Orthorhombic Sr4Mn2TlO9 from first principles

The starting structure is that of Sr4Fe2TlO9 (Fmm2), with Fe replaced by Mn.

VASP relaxed the atoms and the lattice in PBE+U, with PBE PAW potentials (O, Mn_pv, Sr_sv, Tl_d), a 520 eV cutoff, Gaussian smearing of 0.05 eV, U = 3.9 eV on Mn d and 6×6×6 k-points along the computed cell's own vectors. r2SCAN was run once at that geometry, with no U, from the same starting spins. The spins are collinear and spin–orbit coupling is left out, so no moment has an orbital part. An atom's moment is the part within a sphere round it, so the atoms' moments needn't add up to the cell's. In a test, such moments on V to Ni lay typically 0.2 to 0.4 μB from measured ordered moments. In a test, a search of spin orders like the one below ended with antiparallel spins for three in four known antiferromagnets, and with parallel ones for seven in eight ferromagnets.

Computing times, on virtual CPUs of a shared Intel Xeon server
Method | k-points | Work | Runs | Total CPU time
PBE+U (VASP) | 6×6×6 | 1 cell of 16 atoms, relaxed | 4 | 4.2 h
r2SCAN (VASP) | 6×6×6 | 1 cell of 16 atoms, fixed geometry | 1 | 95 min
A total includes any relaxation, mostly from another method's geometry, and further runs for band edges, spin states, other properties or references, whose cells and meshes can differ.

In a metal, r2SCAN tends to overstate moments. The PBE+U formation energy is against the pure elements, each relaxed by the same method but with no U on Mn. It includes the fitted corrections of Wang et al. (2021) that the Materials Project uses: −0.687 eV for each O and −1.668 eV for each Mn. In a test on known compounds, such values lay typically 0.05 eV per atom from measured enthalpies, and over 0.18 in one case of ten. It doesn't show whether the crystal is stable against other compounds.

Property | Method and value
Net spin moment of the 16-atom cell | PBE+U gives 7.00 μB, r2SCAN gives 6.99 μB
Formation energy | PBE+U gives −2.480 eV/atom
Volume | PBE+U gives 14.04 Å³ per atom

In PBE+U the state given has parallel spins, and no gap or one of under 0.1 eV. Its spins started with sizes of 5 μB on Mn. The crystal was first relaxed from a start with parallel spins, and one other pattern of signs was then tried at that geometry. The first state is the one given. The other had antiparallel spins that cancel, and lay 16 meV per atom of Mn above it. An order that wasn't tried may lie lower. The relaxation kept the symmetry of the atoms and their starting spins. Any distortions of under 0.02 Å were then averaged out.

The crystal is orthorhombic (Fmm2). Its 16-atom cell in JSON:
{"lattice_angstrom": [[-2.7322, 0.0, -2.7521], [2.7322, 0.0, -2.7521], [-2.7322, -14.9395, 0.0]], "species": ["O", "O", "O", "O", "O", "O", "O", "O", "O", "Mn", "Mn", "Sr", "Sr", "Sr", "Sr", "Tl"], "fractional": [[0.0817, 0.9376, 0.856], [0.9376, 0.0817, 0.144], [0.6442, 0.8565, 0.7134], [0.1431, 0.3576, 0.7134], [0.3576, 0.1431, 0.2866], [0.8565, 0.6442, 0.2866], [0.2125, 0.7893, 0.5767], [0.7893, 0.2125, 0.4233], [0.5429, 0.5429, 0.0], [0.1474, 0.8544, 0.7071], [0.8544, 0.1474, 0.2929], [0.5821, 0.4152, 0.833], [0.4152, 0.5821, 0.167], [0.7052, 0.2964, 0.5912], [0.2964, 0.7052, 0.4088], [0.9635, 0.9635, 0.0]]}

Spin moments in μB, in the same order of atoms:
PBE+U: −0.01 −0.01 −0.05 −0.05 −0.05 −0.05 −0.06 −0.06 0.01 3.54 3.54 0.00 0.00 0.00 0.00 0.04
r2SCAN: 0.01 0.01 0.02 0.02 0.02 0.02 0.00 0.00 0.02 3.27 3.27 0.00 0.00 0.00 0.00 0.05